Relaxed structures: NbWS2Se2

In NbWS2Se2, one Se atom in 8 was replaced by Sb, Te or I. All runs used one cell of 24 atoms, in which the atoms and the lattice relaxed.

NbWS2Se2 (P-6m2), relaxed in PBE+D3(BJ) (VASP):
{"group": "P-6m2", "cell": {"a": 3.29, "c": 12.273}, "sites": [["Nb", "1c", "1/3", "2/3", 0], ["S", "2i", "2/3", "1/3", 0.1277], ["Se", "2h", "1/3", "2/3", 0.3629], ["W", "1f", "2/3", "1/3", 0.5]]}

Sb substituting for Se in NbWS2Se2 (P-6m2), 1 in 8, relaxed in PBE+D3(BJ) (VASP):
{"group": "P3m1", "cell": {"a": 6.576, "c": 12.262}, "sites": [["Nb", "1a", 0, 0, 0.0032], ["Nb", "3d", 0.5026, 0.0051, 0.9992], ["S", "1c", "2/3", "1/3", 0.1292], ["S", "1c", "2/3", "1/3", 0.8697], ["S", "3d", 0.1658, 0.3317, 0.8733], ["S", "3d", 0.168, 0.3359, 0.1275], ["Sb", "1a", 0, 0, 0.6687], ["Se", "1a", 0, 0, 0.3583], ["Se", "3d", 0.0019, 0.501, 0.3604], ["Se", "3d", 0.5005, 0.001, 0.6339], ["W", "1c", "2/3", "1/3", 0.4971], ["W", "3d", 0.1634, 0.3267, 0.4969]]}

Te substituting for Se in NbWS2Se2 (P-6m2), 1 in 8, relaxed in PBE+D3(BJ) (VASP):
{"group": "P3m1", "cell": {"a": 6.605, "c": 12.347}, "sites": [["Nb", "1a", 0, 0, 0.0019], ["Nb", "3d", 0.5015, 0.003, 0.0013], ["S", "1c", "2/3", "1/3", 0.1288], ["S", "1c", "2/3", "1/3", 0.8734], ["S", "3d", 0.167, 0.334, 0.8753], ["S", "3d", 0.1671, 0.3341, 0.1277], ["Se", "1a", 0, 0, 0.3633], ["Se", "3d", 0.5, 0, 0.6331], ["Se", "3d", 0.5005, 0.0011, 0.3606], ["Te", "1a", 0, 0, 0.6514], ["W", "1c", "2/3", "1/3", 0.497], ["W", "3d", 0.1684, 0.3368, 0.4967]]}

I substituting for Se in NbWS2Se2 (P-6m2), 1 in 8, relaxed in PBE+D3(BJ) (VASP):
{"group": "P3m1", "cell": {"a": 6.595, "c": 12.292}, "sites": [["I", "1a", 0, 0, 0.6548], ["Nb", "1a", 0, 0, 0.001], ["Nb", "3d", 0.5022, 0.0044, 0.0009], ["S", "1c", "2/3", "1/3", 0.1293], ["S", "1c", "2/3", "1/3", 0.8717], ["S", "3d", 0.167, 0.3341, 0.1273], ["S", "3d", 0.1675, 0.335, 0.8741], ["Se", "1a", 0, 0, 0.3629], ["Se", "3d", 0.0008, 0.5004, 0.3595], ["Se", "3d", 0.5004, 0.0008, 0.6351], ["W", "1c", "2/3", "1/3", 0.4973], ["W", "3d", 0.169, 0.3379, 0.4975]]}
